Relaxed structures: Hf4TiN4

Films of Hf4TiN4 with (001) faces were cut to different thicknesses. Each has the bulk's composition, and bare surfaces. Indices refer to the conventional cell of the ordered crystal (I4/m). The in-plane lattice was held at the bulk's, and all atoms relaxed.

The (001) surface of Hf4TiN4 (I4/m), 4.5 Å film, relaxed in r2SCAN (VASP):
18
Lattice="6.9946 0 0 0 6.9946 0 0 0 15.2538" pbc="T T F"
N 4.191 1.401 6.432
N 1.401 2.804 6.432
N 5.593 4.191 6.432
N 2.804 5.593 6.432
Hf 2.153 0.754 6.561
Hf 6.24 2.153 6.561
Ti 3.497 3.497 6.645
Hf 0.754 4.842 6.561
Hf 4.842 6.24 6.561
Ti 0 0 8.609
Hf 4.252 1.345 8.692
Hf 1.345 2.743 8.692
Hf 5.65 4.252 8.692
Hf 2.743 5.65 8.692
N 2.096 0.694 8.822
N 6.301 2.096 8.822
N 0.694 4.898 8.822
N 4.898 6.301 8.822

The (001) surface of Hf4TiN4 (I4/m), 4.5 Å film, relaxed in PBEsol (VASP):
18
Lattice="6.9691 0 0 0 6.9691 0 0 0 15.2538" pbc="T T F"
N 4.176 1.406 6.437
N 1.406 2.793 6.437
N 5.563 4.176 6.437
N 2.793 5.563 6.437
Hf 2.152 0.753 6.573
Hf 6.216 2.152 6.573
Ti 3.485 3.485 6.638
Hf 0.753 4.817 6.573
Hf 4.817 6.216 6.573
Ti 0 0 8.616
Hf 4.237 1.332 8.681
Hf 1.332 2.732 8.681
Hf 5.637 4.237 8.681
Hf 2.732 5.637 8.681
N 2.078 0.691 8.817
N 6.278 2.078 8.817
N 0.691 4.891 8.817
N 4.891 6.278 8.817

The (001) surface of Hf4TiN4 (I4/m), 6.8 Å film, relaxed in r2SCAN (VASP):
27
Lattice="6.9946 0 0 0 6.9946 0 0 0 17.5076" pbc="T T F"
N 4.207 1.383 6.41
N 1.383 2.788 6.41
N 5.611 4.207 6.41
N 2.788 5.611 6.41
Hf 2.17 0.786 6.585
Hf 6.209 2.17 6.585
Ti 3.497 3.497 6.607
Hf 0.786 4.824 6.585
Hf 4.824 6.209 6.585
Ti 0 0 8.754
N 2.068 0.66 8.754
Hf 4.185 1.427 8.754
N 6.334 2.068 8.754
Hf 1.427 2.81 8.754
Hf 5.567 4.185 8.754
N 0.66 4.926 8.754
Hf 2.81 5.567 8.754
N 4.926 6.334 8.754
Hf 2.17 0.786 10.923
Hf 6.209 2.17 10.923
Ti 3.497 3.497 10.901
Hf 0.786 4.824 10.923
Hf 4.824 6.209 10.923
N 4.207 1.383 11.098
N 1.383 2.788 11.098
N 5.611 4.207 11.098
N 2.788 5.611 11.098

The (001) surface of Hf4TiN4 (I4/m), 6.8 Å film, relaxed in PBEsol (VASP):
27
Lattice="6.9691 0 0 0 6.9691 0 0 0 17.5076" pbc="T T F"
N 4.186 1.396 6.426
N 1.396 2.783 6.426
N 5.573 4.186 6.426
N 2.783 5.573 6.426
Hf 2.164 0.78 6.603
Hf 6.189 2.164 6.603
Ti 3.485 3.485 6.601
Hf 0.78 4.805 6.603
Hf 4.805 6.189 6.603
Ti 0 0 8.754
N 2.063 0.665 8.754
Hf 4.181 1.406 8.754
N 6.304 2.063 8.754
Hf 1.406 2.788 8.754
Hf 5.563 4.181 8.754
N 0.665 4.907 8.754
Hf 2.788 5.563 8.754
N 4.907 6.304 8.754
Hf 2.164 0.78 10.905
Hf 6.189 2.164 10.905
Ti 3.485 3.485 10.907
Hf 0.78 4.805 10.905
Hf 4.805 6.189 10.905
N 4.186 1.396 11.082
N 1.396 2.783 11.082
N 5.573 4.186 11.082
N 2.783 5.573 11.082

The (001) surface of Hf4TiN4 (I4/m), 9.0 Å film, relaxed in r2SCAN (VASP):
36
Lattice="6.9946 0 0 0 6.9946 0 0 0 19.7615" pbc="T T F"
N 4.197 1.392 6.426
N 1.392 2.797 6.426
N 5.602 4.197 6.426
N 2.797 5.602 6.426
Hf 2.168 0.782 6.565
Hf 6.213 2.168 6.565
Ti 3.497 3.497 6.604
Hf 0.782 4.826 6.565
Hf 4.826 6.213 6.565
Ti 0 0 8.734
N 2.085 0.677 8.712
N 6.317 2.085 8.712
N 0.677 4.91 8.712
N 4.91 6.317 8.712
Hf 4.211 1.398 8.78
Hf 1.398 2.783 8.78
Hf 5.596 4.211 8.78
Hf 2.783 5.596 8.78
Hf 2.099 0.714 10.981
N 4.174 1.413 11.049
Hf 6.281 2.099 10.981
N 1.413 2.82 11.049
Ti 3.497 3.497 11.027
N 5.582 4.174 11.049
Hf 0.714 4.895 10.981
N 2.82 5.582 11.049
Hf 4.895 6.281 10.981
Ti 0 0 13.158
Hf 4.279 1.329 13.196
Hf 1.329 2.716 13.196
Hf 5.666 4.279 13.196
Hf 2.716 5.666 13.196
N 2.105 0.7 13.335
N 6.295 2.105 13.335
N 0.7 4.89 13.335
N 4.89 6.295 13.335

The (001) surface of Hf4TiN4 (I4/m), 9.0 Å film, relaxed in PBEsol (VASP):
36
Lattice="6.9691 0 0 0 6.9691 0 0 0 19.7615" pbc="T T F"
N 4.18 1.401 6.452
N 1.401 2.789 6.452
N 5.568 4.18 6.452
N 2.789 5.568 6.452
Hf 2.164 0.775 6.592
Hf 6.194 2.164 6.592
Ti 3.485 3.485 6.622
Hf 0.775 4.805 6.592
Hf 4.805 6.194 6.592
Ti 0 0 8.736
N 2.07 0.676 8.728
N 6.293 2.07 8.728
N 0.676 4.899 8.728
N 4.899 6.293 8.728
Hf 4.205 1.379 8.784
Hf 1.379 2.764 8.784
Hf 5.59 4.205 8.784
Hf 2.764 5.59 8.784
Hf 2.106 0.72 10.977
N 4.161 1.414 11.033
Hf 6.249 2.106 10.977
N 1.414 2.808 11.033
Ti 3.485 3.485 11.026
N 5.555 4.161 11.033
Hf 0.72 4.864 10.977
N 2.808 5.555 11.033
Hf 4.864 6.249 10.977
Ti 0 0 13.139
Hf 4.26 1.321 13.169
Hf 1.321 2.709 13.169
Hf 5.648 4.26 13.169
Hf 2.709 5.648 13.169
N 2.083 0.695 13.31
N 6.274 2.083 13.31
N 0.695 4.886 13.31
N 4.886 6.274 13.31
